Relaxed structures: SnGeSiN4

A uniaxial stress strained SnGeSiN4 along [100]. Positive strain is tensile. Indices refer to the conventional cell of the ordered crystal (Pm). The atoms and the rest of the lattice relaxed, so that the only stress is the imposed one.

SnGeSiN4 (Pm), -1% uniaxial strain along [100], relaxed in PBEsol (VASP):
{"group": "Pm", "cell": {"a": 7.868, "b": 3.125, "c": 8.117, "beta": 117.38}, "sites": [["Ge", "1a", 0.153, 0, 0.7627], ["Ge", "1b", 0.7485, 0.5, 0.581], ["N", "1a", 0.2543, 0, 0.0139], ["N", "1a", 0.3533, 0, 0.7075], ["N", "1a", 0.7043, 0, 0.6853], ["N", "1a", 0.9542, 0, 0.2602], ["N", "1b", 0.0159, 0.5, 0.6679], ["N", "1b", 0.3754, 0.5, 0.3872], ["N", "1b", 0.6672, 0.5, 0.9714], ["N", "1b", 0.6907, 0.5, 0.3294], ["Si", "1a", 0.5998, 0, 0.8367], ["Si", "1b", 0.8303, 0.5, 0.2145], ["Sn", "1a", 0.2444, 0, 0.4278], ["Sn", "1b", 0.4089, 0.5, 0.1547]]}

SnGeSiN4 (Pm), -0.5% uniaxial strain along [100], relaxed in PBEsol (VASP):
{"group": "Pm", "cell": {"a": 7.908, "b": 3.125, "c": 8.109, "beta": 117.51}, "sites": [["Ge", "1a", 0.1542, 0, 0.7624], ["Ge", "1b", 0.7507, 0.5, 0.583], ["N", "1a", 0.2563, 0, 0.014], ["N", "1a", 0.3528, 0, 0.7061], ["N", "1a", 0.7044, 0, 0.6858], ["N", "1a", 0.953, 0, 0.2605], ["N", "1b", 0.0166, 0.5, 0.6689], ["N", "1b", 0.3738, 0.5, 0.386], ["N", "1b", 0.6658, 0.5, 0.9712], ["N", "1b", 0.691, 0.5, 0.3304], ["Si", "1a", 0.5986, 0, 0.836], ["Si", "1b", 0.8294, 0.5, 0.215], ["Sn", "1a", 0.243, 0, 0.4255], ["Sn", "1b", 0.4102, 0.5, 0.1553]]}

SnGeSiN4 (Pm), +0.5% uniaxial strain along [100], relaxed in PBEsol (VASP):
{"group": "Pm", "cell": {"a": 7.988, "b": 3.123, "c": 8.091, "beta": 117.77}, "sites": [["Ge", "1a", 0.1564, 0, 0.762], ["Ge", "1b", 0.7549, 0.5, 0.5866], ["N", "1a", 0.2596, 0, 0.0145], ["N", "1a", 0.3519, 0, 0.7039], ["N", "1a", 0.7047, 0, 0.6868], ["N", "1a", 0.9509, 0, 0.2607], ["N", "1b", 0.018, 0.5, 0.6706], ["N", "1b", 0.3711, 0.5, 0.3843], ["N", "1b", 0.6635, 0.5, 0.9706], ["N", "1b", 0.6918, 0.5, 0.3322], ["Si", "1a", 0.5965, 0, 0.8346], ["Si", "1b", 0.8278, 0.5, 0.2155], ["Sn", "1a", 0.2403, 0, 0.4212], ["Sn", "1b", 0.4126, 0.5, 0.1566]]}

SnGeSiN4 (Pm), +1% uniaxial strain along [100], relaxed in PBEsol (VASP):
{"group": "Pm", "cell": {"a": 8.027, "b": 3.122, "c": 8.084, "beta": 117.92}, "sites": [["Ge", "1a", 0.1576, 0, 0.7617], ["Ge", "1b", 0.7569, 0.5, 0.5886], ["N", "1a", 0.2618, 0, 0.0147], ["N", "1a", 0.3514, 0, 0.7026], ["N", "1a", 0.705, 0, 0.6873], ["N", "1a", 0.9498, 0, 0.2609], ["N", "1b", 0.0187, 0.5, 0.6715], ["N", "1b", 0.3695, 0.5, 0.3832], ["N", "1b", 0.6623, 0.5, 0.9704], ["N", "1b", 0.6921, 0.5, 0.3332], ["Si", "1a", 0.5954, 0, 0.8339], ["Si", "1b", 0.8269, 0.5, 0.2158], ["Sn", "1a", 0.2388, 0, 0.419], ["Sn", "1b", 0.4138, 0.5, 0.1574]]}

SnGeSiN4 (Pm), +1% uniaxial strain along [100], other dimensions held, relaxed in PBEsol (VASP):
{"group": "Pm", "cell": {"a": 8.027, "b": 3.124, "c": 8.119, "beta": 117.89}, "sites": [["Ge", "1a", 0.1583, 0, 0.7621], ["Ge", "1b", 0.757, 0.5, 0.5879], ["N", "1a", 0.2634, 0, 0.014], ["N", "1a", 0.352, 0, 0.7027], ["N", "1a", 0.7045, 0, 0.6863], ["N", "1a", 0.9493, 0, 0.2616], ["N", "1b", 0.0192, 0.5, 0.6721], ["N", "1b", 0.3675, 0.5, 0.3822], ["N", "1b", 0.6634, 0.5, 0.9703], ["N", "1b", 0.6916, 0.5, 0.333], ["Si", "1a", 0.5962, 0, 0.8339], ["Si", "1b", 0.8262, 0.5, 0.2156], ["Sn", "1a", 0.2384, 0, 0.4201], ["Sn", "1b", 0.413, 0.5, 0.1581]]}
